Orthorhombic Sn9Pb3O16 from first principles

Sn9Pb3O16 was built from Pb3O4 (P42/mbc) by replacing 75% of the Pb by Sn in an ordered pattern.

Method
Our DFT code relaxed the cell in PBEsol, with our DFT code's soft PAW datasets, plane waves to 420 eV, Gaussian smearing of 0.02 eV. That geometry also served for optB86b-vdW (VASP). A copy was also relaxed with the machine-learned potential MACE-MPA-0 and r2SCAN (our DFT code).

Computing times, on virtual CPUs of a shared Intel Xeon (Granite Rapids) server
Method | k-points | One run
PBEsol (our DFT code) | 3×3×3 | 5.5 min on 1 CPU
optB86b-vdW (VASP) | 3×3×3 | not given
r2SCAN (our DFT code) | 3×3×3 | 80 s on 2 CPUs
MACE-MPA-0 | n/a | under 1 s on 1 CPU
One run is the wall time to compute the 28-atom cell from scratch, at fixed geometry with those k-points, plus any analysis of its bands, orbitals and charges, which differs between methods.

Spin-orbit coupling is left out of the properties listed below, though the crystal holds Pb.

Structure
Orthorhombic, C222 (No. 21), with a = 12.290 Å, b = 12.310 Å, c = 6.453 Å
O 8l (0.0177, 0.6144, 0.261), 4f (0.3313, 0, 1/2), 4g (0, 0.1769, 0), 8l (0.1196, 0.0217, 0.251), 4e (0.3250, 0, 0), 4h (0, 0.1760, 1/2)
Sn 8l (0.0930, 0.2426, 0.252), 8l (0.2393, 0.5922, 0.254), 2c (0, 1/2, 1/2)
Pb 2a (0, 0, 0), 2b (0, 1/2, 0), 2d (0, 0, 1/2)

Pb has 6 O at 2.15 to 2.21 Å.

Properties
Property | PBEsol | MACE-MPA-0 | r2SCAN | optB86b-vdW
Band gap (eV) | 0.29 | n/a | 0.51 | 0.30
Formation energy (eV/atom) | −1.220 | −1.362 | −1.279 | n/a
Volume per atom (Å³) | 17.43 | 18.36 | 17.63 | n/a
Bulk modulus (GPa) | 50 | 44 | 55 | n/a
Harmonic-mean electron mass (m_e) | n/a | n/a | 0.314 | 0.267
Harmonic-mean hole mass (m_e) | n/a | n/a | 0.94 | 0.89
Shear modulus (GPa) | 14 | 15 | 18 | n/a

Stability
At 0 K, PBEsol finds no imaginary vibration at the zone centre. Its PBEsol energy of mixing from Pb3O4 and Sn3O4 in the P42/mbc structure is +165 meV/atom.